Relaxed structures: TaRu3Al2

In TaRu3Al2, a fraction x of the Al atoms was replaced by Zn. Every composition used one cell of 12 atoms with 4 of these sites, and the atoms and the lattice relaxed.

TaRu3Al2 (P4/mmm), relaxed in MS0 (VASP):
{"group": "P4/mmm", "cell": {"a": 3.062, "c": 9.01}, "sites": [["Al", "2g", 0, 0, 0.3436], ["Ru", "1d", 0.5, 0.5, 0.5], ["Ru", "2h", 0.5, 0.5, 0.1703], ["Ta", "1a", 0, 0, 0]]}

Ta2Ru6Al3Zn (I4mm), relaxed in PBEsol (our DFT code):
{"group": "I4mm", "cell": {"a": 4.342, "c": 17.855}, "sites": [["Al", "2a", 0, 0, 0.3276], ["Al", "2a", 0, 0, 0.6717], ["Al", "2a", 0, 0, 0.8287], ["Ru", "4b", 0, 0.5, 0.0855], ["Ru", "4b", 0, 0.5, 0.2504], ["Ru", "4b", 0, 0.5, 0.4143], ["Ta", "2a", 0, 0, 0.0014], ["Ta", "2a", 0, 0, 0.5], ["Zn", "2a", 0, 0, 0.1702]]}

TaRu3AlZn (I4/mmm), relaxed in PBEsol (our DFT code):
{"group": "I4/mmm", "cell": {"a": 4.354, "c": 17.748}, "sites": [["Al", "4e", 0, 0, 0.3274], ["Ru", "4d", 0, 0.5, 0.25], ["Ru", "8g", 0, 0.5, 0.0858], ["Ta", "2a", 0, 0, 0], ["Ta", "2b", 0, 0, 0.5], ["Zn", "4e", 0, 0, 0.1701]]}

TaRu3AlZn (I4/mmm), relaxed in LDA (VASP):
{"group": "I4/mmm", "cell": {"a": 4.331, "c": 17.619}, "sites": [["Al", "4e", 0, 0, 0.3272], ["Ru", "4d", 0, 0.5, 0.25], ["Ru", "8g", 0, 0.5, 0.0861], ["Ta", "2a", 0, 0, 0], ["Ta", "2b", 0, 0, 0.5], ["Zn", "4e", 0, 0, 0.1703]]}

TaRu3AlZn (I4/mmm), relaxed in MS0 (VASP):
{"group": "I4/mmm", "cell": {"a": 4.353, "c": 17.806}, "sites": [["Al", "4e", 0, 0, 0.3273], ["Ru", "4d", 0, 0.5, 0.25], ["Ru", "8g", 0, 0.5, 0.0855], ["Ta", "2a", 0, 0, 0], ["Ta", "2b", 0, 0, 0.5], ["Zn", "4e", 0, 0, 0.1705]]}

TaRu3AlZn (I4/mmm), relaxed in r2SCAN+SOC (our DFT code):
{"group": "I4/mmm", "cell": {"a": 4.368, "c": 17.842}, "sites": [["Al", "4e", 0, 0, 0.3271], ["Ru", "4d", 0, 0.5, 0.25], ["Ru", "8g", 0, 0.5, 0.0856], ["Ta", "2a", 0, 0, 0], ["Ta", "2b", 0, 0, 0.5], ["Zn", "4e", 0, 0, 0.1702]]}

TaRu3AlZn (I4/mmm), relaxed in HSE06 (our DFT code):
{"group": "I4/mmm", "cell": {"a": 4.36, "c": 17.844}, "sites": [["Al", "4e", 0, 0, 0.3262], ["Ru", "4d", 0, 0.5, 0.25], ["Ru", "8g", 0, 0.5, 0.0848], ["Ta", "2a", 0, 0, 0], ["Ta", "2b", 0, 0, 0.5], ["Zn", "4e", 0, 0, 0.1701]]}

Ta2Ru6AlZn3 (I4mm), relaxed in PBEsol (our DFT code):
{"group": "I4mm", "cell": {"a": 4.363, "c": 17.644}, "sites": [["Al", "2a", 0, 0, 0.8276], ["Ru", "4b", 0, 0.5, 0.086], ["Ru", "4b", 0, 0.5, 0.2503], ["Ru", "4b", 0, 0.5, 0.4138], ["Ta", "2a", 0, 0, 0.0013], ["Ta", "2a", 0, 0, 0.5002], ["Zn", "2a", 0, 0, 0.1713], ["Zn", "2a", 0, 0, 0.3291], ["Zn", "2a", 0, 0, 0.6702]]}

TaRu3Zn2 (P4/mmm), relaxed in r2SCAN (our DFT code):
{"group": "P4/mmm", "cell": {"a": 3.107, "c": 8.805}, "sites": [["Ru", "1d", 0.5, 0.5, 0.5], ["Ru", "2h", 0.5, 0.5, 0.172], ["Ta", "1a", 0, 0, 0], ["Zn", "2g", 0, 0, 0.3427]]}

TaRu3Zn2 (P4/mmm), relaxed in PBEsol (our DFT code):
{"group": "P4/mmm", "cell": {"a": 3.094, "c": 8.75}, "sites": [["Ru", "1d", 0.5, 0.5, 0.5], ["Ru", "2h", 0.5, 0.5, 0.1728], ["Ta", "1a", 0, 0, 0], ["Zn", "2g", 0, 0, 0.3424]]}

TaRu3Zn2 (P4/mmm), relaxed in r2SCAN+SOC (our DFT code):
{"group": "P4/mmm", "cell": {"a": 3.106, "c": 8.809}, "sites": [["Ru", "1d", 0.5, 0.5, 0.5], ["Ru", "2h", 0.5, 0.5, 0.1719], ["Ta", "1a", 0, 0, 0], ["Zn", "2g", 0, 0, 0.3426]]}

TaRu3Zn2 (P4/mmm), relaxed in HSE06 (our DFT code):
{"group": "P4/mmm", "cell": {"a": 3.101, "c": 8.842}, "sites": [["Ru", "1d", 0.5, 0.5, 0.5], ["Ru", "2h", 0.5, 0.5, 0.1693], ["Ta", "1a", 0, 0, 0], ["Zn", "2g", 0, 0, 0.3431]]}
